Monoclinic InGa5Sb6 from first principles

InGa5Sb6 was derived from InGa5N6 (Cm; itself made from GaN by substitution) by replacing N by Sb.

Structure relaxed by PBEsol in the program VASP. Also run on that structure: rSCAN (VASP). Relaxed separately: the machine-learned potential PET-MAD-S 1.6.

Computing times, on virtual CPUs of a shared server
Method | k-points | One run
PBEsol (VASP) | 7×7×3 | 2.8 min on 8 CPUs
rSCAN (VASP) | 7×7×3 | 4.6 min on 16 CPUs
PET-MAD-S 1.6 | n/a | under 1 s on 1 CPU
One run is the wall time to compute the 12-atom cell from scratch, at fixed geometry with those k-points, plus any analysis of its bands, orbitals and charges, which differs between methods.

{"space_group": "Cm (No. 8)", "abc_angstrom": [16.236, 4.356, 10.417], "angles": [90, 105.87, 90], "sites": [["Sb", "2a", 0.4021, 0, 0.9312], ["Sb", "2a", 0.683, 0, 0.9987], ["Sb", "2a", 0.0695, 0, 0.2659], ["Sb", "2a", 0.3489, 0, 0.3173], ["Sb", "2a", 0.7402, 0, 0.5902], ["Sb", "2a", 0.0049, 0, 0.6476], ["Ga", "2a", 0.2793, 0, 0.0579], ["Ga", "2a", 0.8871, 0, 0.779], ["Ga", "2a", 0.9437, 0, 0.3862], ["Ga", "2a", 0.5546, 0, 0.1138], ["Ga", "2a", 0.2248, 0, 0.4397], ["In", "2a", 0.6119, 0, 0.7225]]}

In has 4 Sb at 2.76 to 2.79 Å; Ga has 4 Sb at 2.63 to 2.68 Å.

Band gap (eV): PBEsol gives 0.00, rSCAN gives 0.15
Formation energy (eV/atom): PBEsol gives −0.093, PET-MAD-S 1.6 gives −0.215
Volume per atom (Å³): PBEsol gives 29.53, PET-MAD-S 1.6 gives 29.92
Bulk modulus (GPa): PET-MAD-S 1.6 gives 47

It has no band gap in PBEsol.

At 0 K, PET-MAD-S 1.6 finds no imaginary vibration in a supercell of 24 atoms.